Relaxed structures: Ni3Fe

In Ni3Fe, every Ni atom was replaced by Co, Pd or Pt. Each began in the structure of Ni3Fe, and the atoms and the lattice relaxed within its symmetry.

Pd3Fe (R-3m), spin-polarized, relaxed in PBEsol (Quantum ESPRESSO):
{"group": "R-3m", "cell": {"a": 2.72, "c": 26.179}, "sites": [["Fe", "3a", 0, 0, 0], ["Pd", "3b", 0, 0, 0.5], ["Pd", "6c", 0, 0, 0.2548]]}

Pt3Fe (R-3m), spin-polarized, relaxed in PBEsol (Quantum ESPRESSO):
{"group": "R-3m", "cell": {"a": 2.722, "c": 26.685}, "sites": [["Fe", "3a", 0, 0, 0], ["Pt", "3b", 0, 0, 0.5], ["Pt", "6c", 0, 0, 0.2556]]}

Pd3Fe (R-3m), held on the lattice of Ni3Fe, spin-polarized, relaxed in PBEsol (Quantum ESPRESSO):
{"group": "R-3m", "cell": {"a": 2.46, "c": 24.187}, "sites": [["Fe", "3a", 0, 0, 0], ["Pd", "3b", 0, 0, 0.5], ["Pd", "6c", 0, 0, 0.2543]]}
